Relaxed structures: Cd6S2SeTe3

In Cd6S2SeTe3, every Cd atom was replaced by Mg, Zn or Hg. Each began in the structure of Cd6S2SeTe3, and the atoms and the lattice relaxed within its symmetry.

Hg6S2SeTe3 (Cm), held on the lattice of Cd6S2SeTe3, relaxed in LDA (VASP):
{"group": "Cm", "cell": {"a": 16.078, "b": 4.341, "c": 10.303, "beta": 105.62}, "sites": [["Hg", "2a", 0.0602, 0, 0.5894], ["Hg", "2a", 0.1276, 0, 0.2339], ["Hg", "2a", 0.2219, 0.5, 0.9684], ["Hg", "2a", 0.2672, 0.5, 0.5684], ["Hg", "2a", 0.3882, 0, 0.265], ["Hg", "2a", 0.436, 0, 0.8709], ["S", "2a", 0.1854, 0, 0.4867], ["S", "2a", 0.2396, 0, 0.1], ["Se", "2a", 0.3398, 0.5, 0.8274], ["Te", "2a", 0.0211, 0.5, 0.1468], ["Te", "2a", 0.0732, 0.5, 0.7595], ["Te", "2a", 0.3939, 0.5, 0.4297]]}
